HfRu2Co (P4/mmm)

This crystal was modelled from HfIr2Co (P4/mmm) by replacing Ir by Ru.

The geometry is from PBEsol (VASP, 450 eV cutoff) under symmetry constraints. Values from the machine-learned potential MACE-MPA-0 and r2SCAN (GPAW) follow a separate relaxation.

Computing times, on virtual CPUs of a shared Intel Xeon server
Method | k-points | One run
PBEsol (VASP) | 10×10×10 | not given
r2SCAN (GPAW) | 10×10×10 | 2.2 min on 8 CPUs
v2-sregTM (VASP) | 10×10×10 | not given
RPA@PBEsol (VASP) | n/a | not given
MACE-MPA-0 | n/a | under 1 s on 1 CPU
One run is the wall time to compute the 4-atom cell from scratch, at fixed geometry with those k-points, plus any analysis of its bands, orbitals and charges, which differs between methods. The RPA's time for a cell covers about twenty starts of its program, on the primitive cell and several k-meshes, which count as one run.

The properties listed below are for a state with no moment on Co. The Fermi velocity is from interpolated bands, which at times puts it 10 to 20% too low. The density of states is a broadened average over interpolated bands, and can be 20% or more from the value at the Fermi level itself.

The crystal is tetragonal (P4/mmm). Its primitive cell in extended XYZ format, in Å:
4
Lattice="3.8066 0 0 0 3.8066 0 0 0 3.8493" pbc="T T T"
Co 1.903 1.903 0
Hf 0 0 0
Ru 0 1.903 1.925
Ru 1.903 0 1.925

Property | PBEsol | MACE-MPA-0 | r2SCAN
Formation energy (eV/atom) | −0.199 | −0.181 | −0.138
Volume per atom (Å³) | 13.94 | 14.61 | 14.28
Bulk modulus (GPa) | n/a | 188 | n/a
Density of states at E_F (states/eV per atom) | 1.28 | n/a | 1.20
Mean Fermi velocity (10⁵ m/s) | 3.6 | n/a | 3.8

It has no band gap in PBEsol, and the states at the Fermi level are mainly Ru d and Co d. The hybrid HSE06 in the program VASP has no result, as it failed a test of convergence.

At 0 K, MACE-MPA-0 finds it unstable, with imaginary vibration in a supercell of 32 atoms (down to 93i cm⁻¹). The RPA's numerical error is about 5 meV per atom in a crystal with a clear gap and 15 in one without (40 in a magnetic metal), or at times three times that, so it doesn't resolve smaller differences. Its formation energies count from magnetic elements whose own energies can be 0.1 to 0.2 eV per atom off. In RPA@PBEsol (VASP), at the PBEsol geometry and so with some strain energy, this crystal's formation energy from the elements is −0.163 eV/atom.